Trigonal TaVSSe3 from first principles

This crystal was derived from TaSnSSe3 (P3m1; itself made from SnSe2 by substitution) by replacing Sn by V.

Method
rev-vdW-DF2: plane-wave DFT (VASP), gave the structure
r2SCAN+SOC: meta-GGA DFT (VASP), at the rev-vdW-DF2 geometry
r2SCAN+rVV10: meta-GGA DFT (VASP), relaxed for itself

Computing times, on virtual CPUs of a shared Intel Xeon server
Method | k-points | One run
rev-vdW-DF2 (VASP) | 12×12×3 | not given
r2SCAN+SOC (VASP) | 12×12×3 | not given
r2SCAN+rVV10 (VASP) | 12×12×3 | not given
PBEsol+DMFT (w2dynamics) | 14×14×4 | 6.3 min on 8 CPUs
One run is the wall time to compute the 6-atom cell from scratch, at fixed geometry with those k-points, plus any analysis of its bands, orbitals and charges, which differs between methods. DMFT's k-points and times are for primitive cells, which can have fewer atoms, and one run covers its bands and all the iterations of its loop.

The formation energy's elemental references include the S8 molecule. The density of states is a broadened average over interpolated bands, and can be 20% or more from the value at the Fermi level itself. The spins were started parallel, and another order may lie lower.

Structure
{"space_group": "P3m1 (No. 156)", "abc_angstrom": [3.377, 3.377, 12.216], "angles": [90, 90, 120], "sites": [["S", "1a", 0, 0, 0.3666], ["Se", "1c", 0.6667, 0.3333, 0.1308], ["Se", "1a", 0, 0, 0.8765], ["Se", "1c", 0.6667, 0.3333, 0.6315], ["V", "1b", 0.3333, 0.6667, 0.0037], ["Ta", "1b", 0.3333, 0.6667, 0.4909]]}

Properties
Formation energy (eV/atom): rev-vdW-DF2 gives −0.846, r2SCAN+rVV10 gives −0.958
Spin moment per atom (μB): rev-vdW-DF2 gives 0.10, r2SCAN+SOC gives 0.20, r2SCAN+rVV10 gives 0.20
Volume per atom (Å³): rev-vdW-DF2 gives 20.11, r2SCAN+rVV10 gives 20.80
Density of states at E_F (states/eV per atom): rev-vdW-DF2 gives 0.57, r2SCAN+SOC gives 0.55, r2SCAN+rVV10 gives 0.54

It has no band gap in rev-vdW-DF2, and the states at the Fermi level are mainly V d and Ta d. The hybrid HSE06 in the program VASP has no result, as it failed a test of convergence. Dynamical mean-field theory (PBEsol+DMFT in w2dynamics; U = 4.9 eV and J = 0.64 eV on V d; a static U of 3 eV on S p and 3 eV on Se p) describes the paramagnet at 600 K. Such results depend on U and J, and some true Mott insulators stay metals. The paramagnet is a Fermi liquid. It has a mass enhancement of 1.5 and no large unscreened d moment.